Relaxed structures: Au3Cu2In

Films of Au3Cu2In with (010) faces were cut to different thicknesses. Each has the bulk's composition, and bare surfaces. Indices refer to the conventional cell of the ordered crystal (Cmmm). On the cubic axes of the simpler crystal in which Cu and In aren't told apart, (010) is of the type {110}. The in-plane lattice was held at the bulk's, and all atoms relaxed.

Au3Cu2In (Cmmm), relaxed in PBEsol:
{"group": "Cmmm", "cell": {"a": 4.293, "b": 12.913, "c": 6.849}, "sites": [["Au", "4l", 0, 0.5, 0.2185], ["Au", "8n", 0, 0.1622, 0.2308], ["Cu", "2a", 0, 0, 0], ["Cu", "2d", 0, 0, 0.5], ["Cu", "4i", 0, 0.3273, 0], ["In", "4j", 0, 0.3436, 0.5]]}

The (010) surface of Au3Cu2In (Cmmm), 6.5 Å film, relaxed in r2SCAN:
12
Lattice="6.8441 0 0 0 4.34 0 0 0 17.461" pbc="T T F"
In 3.422 0 6.222
Au 1.557 2.17 6.67
Au 5.287 2.17 6.67
Cu 0 0 6.922
Au 1.897 0 8.731
Au 4.947 0 8.731
Cu 0 2.17 8.731
Cu 3.422 2.17 8.731
Cu 0 0 10.539
Au 1.557 2.17 10.791
Au 5.287 2.17 10.791
In 3.422 0 11.239

The (010) surface of Au3Cu2In (Cmmm), 6.5 Å film, relaxed in PBEsol:
12
Lattice="6.8489 0 0 0 4.293 0 0 0 17.461" pbc="T T F"
In 3.424 0 6.256
Au 1.564 2.146 6.701
Au 5.285 2.146 6.701
Cu 0 0 6.921
Au 1.887 0 8.731
Au 4.962 0 8.731
Cu 0 2.146 8.731
Cu 3.424 2.146 8.731
Cu 0 0 10.54
Au 1.564 2.146 10.76
Au 5.285 2.146 10.76
In 3.424 0 11.205

The (010) surface of Au3Cu2In (Cmmm), 12.9 Å film, relaxed in r2SCAN:
24
Lattice="6.8441 0 0 0 4.34 0 0 0 23.9177" pbc="T T F"
In 3.422 0 6.175
Cu 0 0 6.714
Au 1.627 2.17 6.661
Au 5.217 2.17 6.661
Au 1.728 0 8.651
Au 5.116 0 8.651
Cu 0 2.17 8.696
Cu 3.422 2.17 8.822
Cu 0 0 10.716
In 3.422 0 10.825
Au 1.498 2.17 10.879
Au 5.346 2.17 10.879
Au 1.498 0 13.038
Au 5.346 0 13.038
In 3.422 2.17 13.093
Cu 0 2.17 13.202
Cu 3.422 0 15.096
Cu 0 0 15.222
Au 1.728 2.17 15.267
Au 5.116 2.17 15.267
Cu 0 2.17 17.204
Au 1.627 0 17.257
Au 5.217 0 17.257
In 3.422 2.17 17.743

The (010) surface of Au3Cu2In (Cmmm), 12.9 Å film, relaxed in PBEsol:
24
Lattice="6.8489 0 0 0 4.293 0 0 0 23.9177" pbc="T T F"
In 3.424 0 6.324
Cu 0 0 6.744
Au 1.618 2.146 6.731
Au 5.231 2.146 6.731
Au 1.682 0 8.718
Au 5.167 0 8.718
Cu 0 2.146 8.739
Cu 3.424 2.146 8.825
Cu 0 0 10.805
In 3.424 0 10.832
Au 1.517 2.146 10.873
Au 5.332 2.146 10.873
Au 1.517 0 13.044
Au 5.332 0 13.044
Cu 0 2.146 13.113
In 3.424 2.146 13.086
Cu 3.424 0 15.093
Cu 0 0 15.179
Au 1.682 2.146 15.2
Au 5.167 2.146 15.2
Au 1.618 0 17.187
Au 5.231 0 17.187
Cu 0 2.146 17.174
In 3.424 2.146 17.593

The (010) surface of Au3Cu2In (Cmmm), 19.4 Å film, relaxed in r2SCAN:
36
Lattice="6.8441 0 0 0 4.34 0 0 0 30.3744" pbc="T T F"
In 3.422 0 6.201
Au 1.622 2.17 6.602
Au 5.222 2.17 6.602
Cu 0 0 6.651
Au 1.672 0 8.647
Au 5.172 0 8.647
Cu 0 2.17 8.623
Cu 3.422 2.17 8.726
Cu 0 0 10.818
In 3.422 0 10.794
Au 1.536 2.17 10.762
Au 5.308 2.17 10.762
Au 1.551 0 13.05
Au 5.293 0 13.05
Cu 0 2.17 12.953
In 3.422 2.17 13.142
Cu 0 0 15.187
Cu 3.422 0 15.187
Au 1.512 2.17 15.187
Au 5.332 2.17 15.187
In 3.422 2.17 17.232
Au 1.551 0 17.325
Au 5.293 0 17.325
Cu 0 2.17 17.421
Cu 0 0 19.556
In 3.422 0 19.581
Au 1.536 2.17 19.612
Au 5.308 2.17 19.612
Cu 3.422 2.17 21.648
Au 1.672 0 21.727
Au 5.172 0 21.727
Cu 0 2.17 21.751
Cu 0 0 23.723
Au 1.622 2.17 23.773
Au 5.222 2.17 23.773
In 3.422 0 24.174

The (010) surface of Au3Cu2In (Cmmm), 19.4 Å film, relaxed in PBEsol:
36
Lattice="6.8489 0 0 0 4.293 0 0 0 30.3744" pbc="T T F"
In 3.424 0 6.366
Cu 0 0 6.718
Au 1.605 2.146 6.707
Au 5.244 2.146 6.707
Au 1.646 0 8.732
Au 5.203 0 8.732
Cu 0 2.146 8.721
Cu 3.424 2.146 8.775
In 3.424 0 10.833
Au 1.551 2.146 10.82
Au 5.298 2.146 10.82
Cu 0 0 10.882
Cu 0 2.146 12.974
Au 1.556 0 13.074
Au 5.292 0 13.074
In 3.424 2.146 13.172
Cu 0 0 15.187
Cu 3.424 0 15.187
Au 1.505 2.146 15.187
Au 5.344 2.146 15.187
In 3.424 2.146 17.202
Au 1.556 0 17.3
Au 5.292 0 17.3
Cu 0 2.146 17.401
Cu 0 0 19.492
In 3.424 0 19.541
Au 1.551 2.146 19.554
Au 5.298 2.146 19.554
Au 1.646 0 21.643
Au 5.203 0 21.643
Cu 3.424 2.146 21.6
Cu 0 2.146 21.653
Cu 0 0 23.656
Au 1.605 2.146 23.667
Au 5.244 2.146 23.667
In 3.424 0 24.008
